Relaxed structures: Ba4GeP

In Ba4GeP, a fraction x of the P atoms was replaced by As. Every composition used one cell of 12 atoms with 2 of these sites, and the atoms and the lattice relaxed.

Ba4GeP (P4/mmm), relaxed in mBEEF (VASP):
{"group": "P4/mmm", "cell": {"a": 5.562, "c": 7.842}, "sites": [["Ba", "4i", 0, 0.5, 0.2557], ["Ge", "1a", 0, 0, 0], ["P", "1d", 0.5, 0.5, 0.5]]}

Ba8Ge2AsP (I4/mmm), relaxed in PBEsol (our DFT code):
{"group": "I4/mmm", "cell": {"a": 7.766, "c": 15.478}, "sites": [["As", "2b", 0, 0, 0.5], ["Ba", "16m", 0.247, 0.247, 0.123], ["Ge", "4d", 0, 0.5, 0.25], ["P", "2a", 0, 0, 0]]}

Ba8Ge2AsP (I4/mmm), relaxed in mBEEF (VASP):
{"group": "I4/mmm", "cell": {"a": 7.91, "c": 15.762}, "sites": [["As", "2b", 0, 0, 0.5], ["Ba", "16m", 0.2477, 0.2477, 0.1236], ["Ge", "4d", 0, 0.5, 0.25], ["P", "2a", 0, 0, 0]]}

Ba8Ge2AsP (I4/mmm), relaxed in HSE06 (our DFT code):
{"group": "I4/mmm", "cell": {"a": 7.911, "c": 15.763}, "sites": [["As", "2b", 0, 0, 0.5], ["Ba", "16m", 0.2476, 0.2476, 0.1231], ["Ge", "4d", 0, 0.5, 0.25], ["P", "2a", 0, 0, 0]]}

Ba4GeAs (P4/mmm), relaxed in r2SCAN (our DFT code):
{"group": "P4/mmm", "cell": {"a": 5.617, "c": 7.922}, "sites": [["As", "1d", 0.5, 0.5, 0.5], ["Ba", "4i", 0, 0.5, 0.2504], ["Ge", "1a", 0, 0, 0]]}

Ba4GeAs (P4/mmm), relaxed in PBEsol (our DFT code):
{"group": "P4/mmm", "cell": {"a": 5.521, "c": 7.792}, "sites": [["As", "1d", 0.5, 0.5, 0.5], ["Ba", "4i", 0, 0.5, 0.2504], ["Ge", "1a", 0, 0, 0]]}

Ba4GeAs (P4/mmm), relaxed in HSE06 (our DFT code):
{"group": "P4/mmm", "cell": {"a": 5.624, "c": 7.929}, "sites": [["As", "1d", 0.5, 0.5, 0.5], ["Ba", "4i", 0, 0.5, 0.2506], ["Ge", "1a", 0, 0, 0]]}
